Relaxed structures: Pb2ZrTiO6

The amount of Bi in Pb2ZrTiO6 was varied, by putting it in place of one Pb atom in cells of 40 and 20 atoms. In each cell the atoms and the lattice relaxed.

Bi substituting for Pb in Pb2ZrTiO6 (I4mm), 12.5% Bi, spin-polarized, relaxed in PBE (VASP):
{"group": "Fmm2", "cell": {"a": 11.448, "b": 11.456, "c": 17.154}, "sites": [["Bi", "4a", 0, 0, 0.2949], ["O", "8c", 0, 0.2475, 0.4982], ["O", "8c", 0, 0.2493, 0.2563], ["O", "8d", 0.2489, 0, 0.5063], ["O", "8d", 0.2499, 0, 0.7484], ["O", "16e", 0.1175, 0.1215, 0.3684], ["O", "16e", 0.1236, 0.1307, 0.8729], ["O", "16e", 0.1285, 0.1217, 0.1227], ["O", "16e", 0.1286, 0.1218, 0.6239], ["Pb", "4a", 0, 0, 0.0342], ["Pb", "4a", 0, 0, 0.533], ["Pb", "4a", 0, 0, 0.7799], ["Pb", "8b", 0.25, 0.25, 0.0334], ["Pb", "8b", 0.25, 0.25, 0.2794], ["Ti", "8c", 0, 0.2488, 0.8923], ["Ti", "8d", 0.25, 0, 0.1425], ["Zr", "8c", 0, 0.2497, 0.143], ["Zr", "8d", 0.2456, 0, 0.8936]]}

Bi substituting for Pb in Pb2ZrTiO6 (I4mm), 25% Bi, spin-polarized, relaxed in PBE (VASP):
20
Lattice="-5.7637 -0.0141 0.018 -0.0142 -5.76 0.036 -0.0268 -0.0533 8.4485" pbc="T T T"
O -0.137 -5.488 0.052
O -2.614 -3.029 0.146
Pb -2.945 -5.752 0.528
Bi -0.288 -3.094 0.682
O -4.32 -1.516 1.964
O -4.355 -4.286 2.085
O -1.458 -1.53 2.07
O -1.461 -4.282 2.208
Zr -5.751 -0.093 2.448
Ti -2.971 -2.881 2.454
O -2.982 -2.816 4.278
O -5.682 -0.113 4.391
Pb -0.048 -2.902 4.819
Pb -2.943 -0.038 4.81
O -1.441 -4.369 6.231
O -4.39 -4.366 6.378
O -1.421 -1.418 6.358
O -4.371 -1.403 6.503
Ti -0.053 -5.764 6.648
Zr -2.917 -2.9 6.626
